Relaxed structures from a DFT study of Sn on As's site in BAs (F-43m)

They can include metastable forms, forms that only their symmetry keeps from distorting, and reference structures, such as a clean host or a free molecule. Many lattices were held, and may come from another functional.

A supercell with the defect (31 As, 32 B and 1 Sn atoms, charge -1), relaxed in r2SCAN:
64
Lattice="0 9.573 0 -9.573 0 0 0 0 9.573" pbc="T T T"
B -4.79 0.003 0.001
B -2.388 2.392 0.001
B -9.57 4.783 0.001
B -4.773 4.8 0.006
B -7.181 7.185 0.001
B -2.405 7.168 0.006
Sn -8.377 1.196 1.198
As -3.591 1.196 1.197
As -5.97 3.603 1.18
As -1.211 3.603 1.215
As -8.377 5.982 1.197
As -3.591 5.982 1.198
As -5.97 8.362 1.215
As -1.211 8.362 1.18
B -2.388 0.003 2.39
B -4.79 2.392 2.39
B -7.181 4.783 2.39
B -2.405 4.8 2.386
B -9.57 7.185 2.39
B -4.773 7.168 2.386
B -0.073 2.468 2.466
B -7.105 9.5 2.466
As -5.97 1.179 3.605
As -1.211 1.213 3.605
As -8.394 3.603 3.605
As -3.592 3.588 3.589
As -5.985 5.981 3.589
As -1.196 5.984 3.589
As -8.36 8.362 3.605
As -3.589 8.377 3.589
B -9.57 0.003 4.781
B -4.773 0.007 4.798
B -7.181 2.392 4.781
B -2.405 2.387 4.798
B -9.566 4.8 4.798
B -4.788 4.785 4.784
B -7.186 7.168 4.798
B -2.39 7.183 4.784
As -8.377 1.196 5.984
As -3.591 1.196 5.984
As -5.985 3.588 5.982
As -1.196 3.588 5.986
As -8.377 5.982 5.984
As -3.591 5.982 5.984
As -5.985 8.377 5.986
As -1.196 8.377 5.982
B -7.181 0.003 7.184
B -2.405 0.007 7.167
B -9.57 2.392 7.184
B -4.773 2.388 7.167
B -7.185 4.8 7.167
B -2.39 4.785 7.181
B -9.566 7.168 7.167
B -4.788 7.183 7.181
As -5.97 1.213 8.363
As -1.211 1.179 8.363
As -8.36 3.603 8.363
As -3.589 3.588 8.379
As -5.985 5.984 8.379
As -1.196 5.981 8.379
As -8.394 8.362 8.363
As -3.592 8.377 8.379
B -7.105 2.468 9.499
B -0.073 9.5 9.498

A supercell with the defect (107 As, 108 B and 1 Sn atoms, charge -1), relaxed in r2SCAN:
216
Lattice="0 14.3596 0 -14.3596 0 0 0 0 14.3596" pbc="T T T"
B -9.577 0.002 0.002
B -4.786 0 -0.001
B -7.18 2.394 0
B -2.389 2.392 0.002
B -14.358 4.782 0.002
B -9.555 4.805 0.005
B -4.787 4.788 -0.001
B -11.966 7.18 0
B -7.175 7.185 0.001
B -2.394 7.18 -0.001
B -9.572 9.573 -0.001
B -4.792 9.568 0
B 0 9.573 -0.001
B -2.411 11.948 0.004
B -11.968 11.971 0.002
B -7.179 11.965 -0.001
Sn -13.164 1.196 1.197
As -8.379 1.196 1.197
As -3.588 1.197 1.197
As -10.753 3.606 1.18
As -5.984 3.59 1.197
As -1.215 3.607 1.215
As -13.163 5.981 1.197
As -8.367 5.993 1.195
As -3.601 5.993 1.198
As -10.77 8.376 1.197
As -5.983 8.376 1.196
As -1.197 8.376 1.197
As -13.163 10.771 1.197
As -8.366 10.759 1.198
As -3.6 10.76 1.195
As -10.752 13.145 1.215
As -1.213 13.146 1.179
As -5.983 13.163 1.197
B -7.179 0 2.393
B -2.388 0.003 2.391
B -9.577 2.391 2.391
B -4.786 2.394 2.393
B -11.968 4.782 2.391
B -7.179 4.788 2.393
B -2.412 4.806 2.388
B -9.572 7.18 2.393
B -4.792 7.186 2.393
B 0 7.18 2.393
B -11.966 9.573 2.393
B -7.174 9.568 2.393
B -2.394 9.573 2.393
B -9.554 11.948 2.388
B -14.357 11.971 2.391
B -4.786 11.966 2.393
B -0.077 2.471 2.47
B -11.888 14.283 2.47
As -10.752 1.178 3.608
As -5.983 1.197 3.59
As -1.213 1.214 3.607
As -13.181 3.607 3.608
As -8.379 3.587 3.588
As -3.592 3.592 3.592
As -10.772 5.98 3.588
As -5.984 5.984 3.591
As -1.199 5.986 3.592
As -13.163 8.376 3.59
As -8.376 8.376 3.591
As -3.591 8.377 3.591
As -10.768 10.767 3.592
As -5.982 10.769 3.591
As -1.194 10.773 3.587
As -13.145 13.146 3.607
As -8.374 13.161 3.592
As -3.587 13.166 3.587
B -14.357 0.003 4.781
B -9.554 0.005 4.805
B -4.786 0 4.787
B -11.968 2.392 4.782
B -7.179 2.394 4.787
B -2.411 2.389 4.805
B -14.355 4.806 4.805
B -9.574 4.785 4.785
B -4.788 4.788 4.787
B -11.966 7.18 4.787
B -7.18 7.179 4.787
B -2.394 7.182 4.787
B -9.572 9.572 4.787
B -4.785 9.574 4.787
B 0 9.573 4.787
B -11.971 11.948 4.805
B -7.177 11.966 4.787
B -2.391 11.968 4.785
As -13.163 1.197 5.981
As -8.366 1.195 5.994
As -3.6 1.198 5.993
As -10.772 3.587 5.981
As -5.984 3.59 5.984
As -1.199 3.592 5.986
As -13.165 5.993 5.994
As -8.378 5.982 5.983
As -3.59 5.983 5.983
As -10.769 8.376 5.984
As -5.983 8.376 5.983
As -1.197 8.377 5.984
As -13.161 10.76 5.993
As -8.376 10.769 5.983
As -3.589 10.771 5.982
As -10.768 13.161 5.986
As -5.982 13.162 5.984
As -1.194 13.166 5.98
B -11.966 0 7.179
B -7.174 0.001 7.185
B -2.394 0 7.18
B -9.572 2.394 7.18
B -4.792 2.393 7.185
B 0 2.394 7.179
B -11.966 4.788 7.18
B -7.18 4.787 7.179
B -2.394 4.788 7.181
B -9.573 7.179 7.179
B -4.786 7.18 7.18
B 0.001 7.186 7.185
B -11.967 9.568 7.185
B -7.18 9.573 7.18
B -2.393 9.574 7.179
B -9.572 11.966 7.181
B -4.785 11.966 7.179
B 0 11.966 7.18
As -10.77 1.196 8.377
As -5.983 1.197 8.377
As -1.197 1.197 8.376
As -13.163 3.59 8.377
As -8.376 3.59 8.376
As -3.591 3.59 8.377
As -10.769 5.983 8.376
As -5.983 5.983 8.377
As -1.198 5.984 8.377
As -13.163 8.376 8.377
As -8.377 8.376 8.377
As -3.59 8.376 8.376
As -10.769 10.769 8.377
As -5.983 10.77 8.376
As -1.197 10.769 8.376
As -13.163 13.163 8.376
As -8.376 13.162 8.377
As -3.591 13.162 8.376
B -9.572 0 9.573
B -4.792 0.001 9.567
B 0 0 9.573
B -11.966 2.394 9.573
B -7.175 2.393 9.568
B -2.394 2.394 9.572
B -9.572 4.787 9.572
B -4.786 4.787 9.574
B 0 4.788 9.573
B -11.967 7.185 9.568
B -7.18 7.18 9.573
B -2.393 7.179 9.573
B -9.573 9.574 9.574
B -4.786 9.573 9.573
B 0.001 9.568 9.567
B -11.966 11.965 9.572
B -7.18 11.966 9.573
B -2.394 11.966 9.571
As -13.163 1.196 10.772
As -8.367 1.198 10.76
As -3.601 1.195 10.76
As -10.768 3.591 10.768
As -5.983 3.59 10.769
As -1.194 3.587 10.773
As -13.161 5.993 10.76
As -8.377 5.983 10.77
As -3.589 5.982 10.771
As -10.769 8.376 10.769
As -5.983 8.376 10.77
As -1.198 8.376 10.769
As -13.165 10.759 10.76
As -8.378 10.77 10.771
As -3.59 10.769 10.77
As -10.772 13.165 10.773
As -5.984 13.162 10.769
As -1.199 13.161 10.767
B -2.412 0.005 11.947
B -9.555 2.388 11.948
B -11.971 4.805 11.948
B -14.355 11.948 11.947
B -11.968 0.002 11.971
B -7.179 0 11.965
B -14.358 2.391 11.971
B -4.787 2.394 11.965
B -7.178 4.787 11.966
B -2.392 4.785 11.967
B -9.572 7.181 11.966
B -4.786 7.179 11.966
B 0 7.18 11.965
B -11.966 9.573 11.965
B -7.18 9.574 11.966
B -2.394 9.572 11.965
B -9.574 11.968 11.967
B -4.788 11.966 11.965
As -10.753 1.214 13.146
As -1.215 1.178 13.145
As -13.146 3.606 13.146
As -13.181 13.145 13.145
As -5.984 1.196 13.163
As -8.375 3.591 13.161
As -3.588 3.587 13.166
As -10.768 5.985 13.161
As -5.983 5.983 13.163
As -1.194 5.98 13.166
As -13.163 8.376 13.163
As -8.376 8.376 13.163
As -3.591 8.376 13.162
As -10.772 10.772 13.166
As -5.984 10.769 13.162
As -1.199 10.767 13.161
As -8.379 13.165 13.166
As -3.592 13.161 13.161
B -11.889 2.471 14.282
B -0.077 14.283 14.282

A supercell with the defect (31 As, 32 B and 1 Sn atoms, charge -1), relaxed in HSE06 with r2SCAN's correction to the forces for the k-mesh:
64
Lattice="0 9.5368 0 -9.5368 0 0 0 0 9.5368" pbc="T T T"
B -4.772 0.003 0.001
B -2.378 2.383 0.001
B -9.534 4.765 0.001
B -4.755 4.782 0.005
B -2.396 7.141 0.005
B -7.153 7.158 0.001
Sn -8.346 1.191 1.193
As -3.577 1.191 1.193
As -5.947 3.59 1.177
As -1.207 3.589 1.21
As -8.346 5.959 1.193
As -3.577 5.959 1.193
As -5.947 8.33 1.21
As -1.208 8.329 1.177
B -2.379 0.003 2.381
B -4.772 2.383 2.381
B -7.153 4.765 2.381
B -2.395 4.782 2.377
B -4.755 7.141 2.377
B -9.534 7.158 2.381
B -0.074 2.46 2.458
B -7.077 9.463 2.458
As -5.947 1.174 3.592
As -1.208 1.208 3.592
As -8.362 3.589 3.592
As -3.579 3.574 3.576
As -5.963 5.958 3.576
As -1.192 5.961 3.576
As -8.329 8.329 3.592
As -3.576 8.345 3.576
B -9.534 0.003 4.763
B -4.755 0.007 4.78
B -7.153 2.383 4.763
B -2.396 2.379 4.78
B -9.53 4.782 4.78
B -4.769 4.768 4.765
B -7.157 7.141 4.78
B -2.381 7.156 4.765
As -8.346 1.191 5.962
As -3.577 1.191 5.962
As -5.963 3.574 5.96
As -1.192 3.574 5.963
As -8.346 5.959 5.962
As -3.577 5.96 5.961
As -5.963 8.345 5.963
As -1.192 8.345 5.96
B -2.395 0.007 7.139
B -4.755 2.379 7.139
B -7.157 4.782 7.139
B -9.53 7.141 7.139
B -7.153 0.003 7.156
B -9.534 2.383 7.156
B -2.381 4.768 7.153
B -4.769 7.156 7.153
As -5.947 1.208 8.331
As -1.207 1.174 8.332
As -8.329 3.59 8.331
As -3.576 3.574 8.347
As -5.963 5.961 8.347
As -1.192 5.958 8.347
As -8.362 8.329 8.332
As -3.579 8.345 8.347
B -7.076 2.46 9.461
B -0.074 9.463 9.461

A supercell with the defect (31 As, 32 B and 1 Sn atoms, charge -1), relaxed in PBEsol with r2SCAN's correction to the forces for the k-mesh:
64
Lattice="0 9.5552 0 -9.5552 0 0 0 0 9.5552" pbc="T T T"
B -4.781 0.003 0.001
B -2.383 2.388 0.001
B -9.552 4.774 0.001
B -4.764 4.791 0.005
B -7.167 7.172 0.001
B -2.4 7.155 0.005
Sn -8.362 1.193 1.195
As -3.584 1.193 1.195
As -5.959 3.596 1.179
As -1.209 3.596 1.212
As -8.362 5.971 1.195
As -3.584 5.971 1.195
As -5.959 8.346 1.212
As -1.209 8.346 1.179
B -2.383 0.003 2.386
B -4.781 2.388 2.386
B -7.167 4.774 2.386
B -2.4 4.791 2.382
B -9.552 7.172 2.386
B -4.764 7.155 2.382
B -0.072 2.463 2.461
B -7.092 9.483 2.461
As -5.959 1.177 3.598
As -1.209 1.21 3.598
As -8.378 3.596 3.598
As -3.586 3.581 3.583
As -5.975 5.97 3.583
As -1.194 5.973 3.583
As -8.346 8.346 3.598
As -3.583 8.362 3.583
B -9.552 0.003 4.772
B -4.764 0.007 4.789
B -7.167 2.388 4.772
B -2.4 2.384 4.789
B -9.549 4.791 4.789
B -4.779 4.777 4.775
B -7.171 7.155 4.789
B -2.386 7.169 4.775
As -8.362 1.193 5.973
As -3.584 1.193 5.973
As -5.975 3.581 5.972
As -1.194 3.581 5.974
As -8.362 5.971 5.973
As -3.584 5.971 5.973
As -5.975 8.361 5.974
As -1.194 8.361 5.971
B -7.167 0.003 7.17
B -2.4 0.007 7.153
B -9.552 2.388 7.17
B -4.764 2.384 7.153
B -7.171 4.791 7.153
B -2.386 4.777 7.167
B -9.549 7.155 7.153
B -4.779 7.169 7.167
As -5.959 1.21 8.348
As -1.209 1.177 8.348
As -8.346 3.596 8.348
As -8.378 8.346 8.348
As -3.583 3.581 8.363
As -5.975 5.972 8.363
As -1.194 5.97 8.363
As -3.586 8.361 8.363
B -7.092 2.463 9.481
B -0.072 9.483 9.481
